Relaxed structures: Zr3NbC4

In Zr3NbC4, one C atom in 16 (next to 6 Zr) was replaced by B, N or S. All runs used one cell of 32 atoms, in which the atoms and the lattice relaxed.

Zr3NbC4 (R-3m), relaxed in r2SCAN (VASP):
{"group": "R-3m", "cell": {"a": 3.287, "c": 32.262}, "sites": [["C", "6c", 0, 0, 0.1241], ["C", "6c", 0, 0, 0.3722], ["Nb", "3a", 0, 0, 0], ["Zr", "3b", 0, 0, 0.5], ["Zr", "6c", 0, 0, 0.2512]]}

B substituting for C (next to 6 Zr) in Zr3NbC4 (R-3m), 1 in 16, relaxed in r2SCAN (VASP):
{"group": "R3m", "cell": {"a": 6.587, "c": 32.336}, "sites": [["B", "3a", 0, 0, 0.1241], ["C", "3a", 0, 0, 0.3721], ["C", "3a", 0, 0, 0.6278], ["C", "3a", 0, 0, 0.8762], ["C", "9b", 0.0004, 0.5002, 0.6278], ["C", "9b", 0.0014, 0.5007, 0.3718], ["C", "9b", 0.1667, 0.3335, 0.4574], ["C", "9b", 0.1672, 0.3343, 0.2098], ["Nb", "3a", 0, 0, 0.9999], ["Nb", "9b", 0.1676, 0.3353, 0.3334], ["Zr", "3a", 0, 0, 0.2511], ["Zr", "3a", 0, 0, 0.4997], ["Zr", "3a", 0, 0, 0.7492], ["Zr", "9b", 0.0009, 0.5004, 0.2512], ["Zr", "9b", 0.0036, 0.5018, 0.5004], ["Zr", "9b", 0.1685, 0.3371, 0.0815]]}

B substituting for C (next to 6 Zr) in Zr3NbC4 (R-3m), 1 in 16, relaxed in PBEsol (Quantum ESPRESSO):
{"group": "R3m", "cell": {"a": 6.527, "c": 32.035}, "sites": [["B", "3a", 0, 0, 0.1241], ["C", "3a", 0, 0, 0.3722], ["C", "3a", 0, 0, 0.6277], ["C", "3a", 0, 0, 0.8761], ["C", "9b", 0.0003, 0.5001, 0.6278], ["C", "9b", 0.0011, 0.5005, 0.3719], ["C", "9b", 0.1667, 0.3335, 0.4575], ["C", "9b", 0.1671, 0.3341, 0.2097], ["Nb", "3a", 0, 0, 0], ["Nb", "9b", 0.1676, 0.3351, 0.3333], ["Zr", "3a", 0, 0, 0.2511], ["Zr", "3a", 0, 0, 0.4998], ["Zr", "3a", 0, 0, 0.7491], ["Zr", "9b", 0.0009, 0.5004, 0.2513], ["Zr", "9b", 0.0041, 0.5021, 0.5006], ["Zr", "9b", 0.1688, 0.3376, 0.0813]]}

N substituting for C (next to 6 Zr) in Zr3NbC4 (R-3m), 1 in 16, relaxed in r2SCAN (VASP):
{"group": "R3m", "cell": {"a": 6.566, "c": 32.187}, "sites": [["C", "3a", 0, 0, 0.1249], ["C", "3a", 0, 0, 0.3724], ["C", "3a", 0, 0, 0.6271], ["C", "9b", 0, 0.5, 0.3723], ["C", "9b", 0.0011, 0.5006, 0.6274], ["C", "9b", 0.1667, 0.3335, 0.2092], ["C", "9b", 0.1673, 0.3346, 0.4578], ["N", "3a", 0, 0, 0.876], ["Nb", "3a", 0, 0, 0.9999], ["Nb", "9b", 0.1669, 0.3338, 0.3334], ["Zr", "3a", 0, 0, 0.2514], ["Zr", "3a", 0, 0, 0.4999], ["Zr", "3a", 0, 0, 0.7486], ["Zr", "9b", 0.0008, 0.5004, 0.2516], ["Zr", "9b", 0.1667, 0.3335, 0.0817], ["Zr", "9b", 0.167, 0.334, 0.8331]]}

N substituting for C (next to 6 Zr) in Zr3NbC4 (R-3m), 1 in 16, relaxed in PBEsol (Quantum ESPRESSO):
{"group": "R3m", "cell": {"a": 6.507, "c": 31.904}, "sites": [["C", "3a", 0, 0, 0.1272], ["C", "3a", 0, 0, 0.6248], ["C", "3a", 0, 0, 0.8724], ["C", "9b", 0.0009, 0.5005, 0.1274], ["C", "9b", 0.1667, 0.3334, 0.2056], ["C", "9b", 0.1667, 0.3335, 0.7092], ["C", "9b", 0.1672, 0.3344, 0.9578], ["N", "3a", 0, 0, 0.3759], ["Nb", "3a", 0, 0, 0.5], ["Nb", "9b", 0.167, 0.334, 0.8334], ["Zr", "3a", 0, 0, 0.2486], ["Zr", "3a", 0, 0, 0.7515], ["Zr", "3a", 0, 0, 0.9999], ["Zr", "9b", 0.0003, 0.5001, 0.7515], ["Zr", "9b", 0.1667, 0.3333, 0.5818], ["Zr", "9b", 0.1668, 0.3335, 0.3332]]}

S substituting for C (next to 6 Zr) in Zr3NbC4 (R-3m), 1 in 16, relaxed in r2SCAN (VASP):
{"group": "R3m", "cell": {"a": 6.628, "c": 32.446}, "sites": [["C", "3a", 0, 0, 0.1275], ["C", "3a", 0, 0, 0.3768], ["C", "3a", 0, 0, 0.8709], ["C", "9b", 0.0001, 0.5001, 0.8719], ["C", "9b", 0.0002, 0.5001, 0.6241], ["C", "9b", 0.0006, 0.5003, 0.376], ["C", "9b", 0.0009, 0.5004, 0.1276], ["Nb", "3a", 0, 0, 0.4993], ["Nb", "9b", 0.1681, 0.3362, 0.8325], ["S", "3a", 0, 0, 0.6241], ["Zr", "3a", 0, 0, 0.249], ["Zr", "3a", 0, 0, 0.752], ["Zr", "3a", 0, 0, 0.9997], ["Zr", "9b", 0.0028, 0.5014, 0.7528], ["Zr", "9b", 0.0145, 0.5072, 0.0036], ["Zr", "9b", 0.1744, 0.3487, 0.5783]]}

S substituting for C (next to 6 Zr) in Zr3NbC4 (R-3m), 1 in 16, relaxed in PBEsol (Quantum ESPRESSO):
{"group": "R3m", "cell": {"a": 6.566, "c": 32.162}, "sites": [["C", "3a", 0, 0, 0.1292], ["C", "3a", 0, 0, 0.623], ["C", "3a", 0, 0, 0.8724], ["C", "9b", 0.1668, 0.3335, 0.7093], ["C", "9b", 0.1668, 0.3336, 0.4614], ["C", "9b", 0.1668, 0.3336, 0.9573], ["C", "9b", 0.167, 0.334, 0.2057], ["Nb", "3a", 0, 0, 0.5006], ["Nb", "9b", 0.0024, 0.5012, 0.5008], ["S", "3a", 0, 0, 0.3759], ["Zr", "3a", 0, 0, 0.0001], ["Zr", "3a", 0, 0, 0.248], ["Zr", "3a", 0, 0, 0.7512], ["Zr", "9b", 0.0149, 0.5074, 0.7549], ["Zr", "9b", 0.1679, 0.3358, 0.5806], ["Zr", "9b", 0.1737, 0.3475, 0.3299]]}
